Relaxed structures: Al3PAsSb

Biaxial strain was applied to Al3PAsSb in the (11-20) plane. Positive strain is tensile. Indices refer to the conventional cell of the ordered crystal (P3m1). The atoms and the rest of the lattice relaxed, so that the only stress is the imposed one.

Al3PAsSb (P3m1), relaxed in r2SCAN (VASP):
{"group": "P3m1", "cell": {"a": 4.08, "c": 10.037}, "sites": [["Al", "1a", 0, 0, 0.6888], ["Al", "1b", "1/3", "2/3", 0.9945], ["Al", "1c", "2/3", "1/3", 0.3185], ["As", "1b", "1/3", "2/3", 0.2399], ["P", "1a", 0, 0, 0.925], ["Sb", "1c", "2/3", "1/3", 0.5833]]}

Al3PAsSb (P3m1), +0.8% biaxial strain in the (11-20) plane, relaxed in r2SCAN (VASP):
{"group": "Cm", "cell": {"a": 7.123, "b": 4.061, "c": 10.117, "beta": 90.0}, "sites": [["Al", "2a", 0.0001, 0, 0.0052], ["Al", "2a", 0.1674, 0.5, 0.6811], ["Al", "2a", 0.3341, 0, 0.3111], ["As", "2a", 0.4997, 0.5, 0.7604], ["P", "2a", 0.3328, 0, 0.0756], ["Sb", "2a", 0.1659, 0.5, 0.4167]]}

Al3PAsSb (P3m1), +0.8% biaxial strain in the (11-20) plane, relaxed in PBEsol (VASP):
{"group": "Cm", "cell": {"a": 7.117, "b": 4.056, "c": 10.106, "beta": 90.0}, "sites": [["Al", "2a", 0.0002, 0, 0.0057], ["Al", "2a", 0.1676, 0.5, 0.681], ["Al", "2a", 0.3341, 0, 0.3108], ["As", "2a", 0.4997, 0.5, 0.7605], ["P", "2a", 0.3326, 0, 0.0751], ["Sb", "2a", 0.1658, 0.5, 0.4169]]}

Al3PAsSb (P3m1), +1.6% biaxial strain in the (11-20) plane, relaxed in r2SCAN (VASP):
{"group": "Cm", "cell": {"a": 7.18, "b": 4.045, "c": 10.197, "beta": 90.0}, "sites": [["Al", "2a", 0.0002, 0, 0.0049], ["Al", "2a", 0.168, 0.5, 0.6807], ["Al", "2a", 0.3348, 0, 0.3109], ["As", "2a", 0.4994, 0.5, 0.7607], ["P", "2a", 0.3323, 0, 0.0761], ["Sb", "2a", 0.1653, 0.5, 0.4167]]}

Al3PAsSb (P3m1), +1.6% biaxial strain in the (11-20) plane, relaxed in PBEsol (VASP):
{"group": "Cm", "cell": {"a": 7.174, "b": 4.038, "c": 10.187, "beta": 90.0}, "sites": [["Al", "2a", 0.0003, 0, 0.0054], ["Al", "2a", 0.1682, 0.5, 0.6806], ["Al", "2a", 0.3348, 0, 0.3106], ["As", "2a", 0.4994, 0.5, 0.7608], ["P", "2a", 0.3321, 0, 0.0757], ["Sb", "2a", 0.1651, 0.5, 0.417]]}

Al3PAsSb (P3m1), +2.4% biaxial strain in the (11-20) plane, relaxed in r2SCAN (VASP):
{"group": "Cm", "cell": {"a": 7.236, "b": 4.029, "c": 10.277, "beta": 90.0}, "sites": [["Al", "2a", 0.0003, 0, 0.0047], ["Al", "2a", 0.1684, 0.5, 0.6804], ["Al", "2a", 0.3354, 0, 0.3108], ["As", "2a", 0.4991, 0.5, 0.7609], ["P", "2a", 0.332, 0, 0.0765], ["Sb", "2a", 0.1647, 0.5, 0.4166]]}

Al3PAsSb (P3m1), +2.4% biaxial strain in the (11-20) plane, relaxed in PBEsol (VASP):
{"group": "Cm", "cell": {"a": 7.23, "b": 4.021, "c": 10.267, "beta": 90.0}, "sites": [["Al", "2a", 0.0005, 0, 0.0051], ["Al", "2a", 0.1688, 0.5, 0.6802], ["Al", "2a", 0.3355, 0, 0.3106], ["As", "2a", 0.4991, 0.5, 0.761], ["P", "2a", 0.3317, 0, 0.0762], ["Sb", "2a", 0.1645, 0.5, 0.4169]]}

Al3PAsSb (P3m1), +2.4% biaxial strain in the (11-20) plane, other dimensions held, relaxed in r2SCAN (VASP):
{"group": "Cm", "cell": {"a": 7.236, "b": 4.08, "c": 10.277, "beta": 90.0}, "sites": [["Al", "2a", 0.0002, 0, 0.0049], ["Al", "2a", 0.1677, 0.5, 0.6806], ["Al", "2a", 0.3347, 0, 0.3112], ["As", "2a", 0.4994, 0.5, 0.7607], ["P", "2a", 0.3326, 0, 0.0765], ["Sb", "2a", 0.1654, 0.5, 0.4161]]}

Al3PAsSb (P3m1), +2.4% biaxial strain in the (11-20) plane, other dimensions held, relaxed in PBEsol (VASP):
{"group": "Cm", "cell": {"a": 7.23, "b": 4.077, "c": 10.267, "beta": 90.0}, "sites": [["Al", "2a", 0.0002, 0, 0.0054], ["Al", "2a", 0.1679, 0.5, 0.6804], ["Al", "2a", 0.3347, 0, 0.311], ["As", "2a", 0.4994, 0.5, 0.7607], ["P", "2a", 0.3324, 0, 0.0761], ["Sb", "2a", 0.1653, 0.5, 0.4164]]}
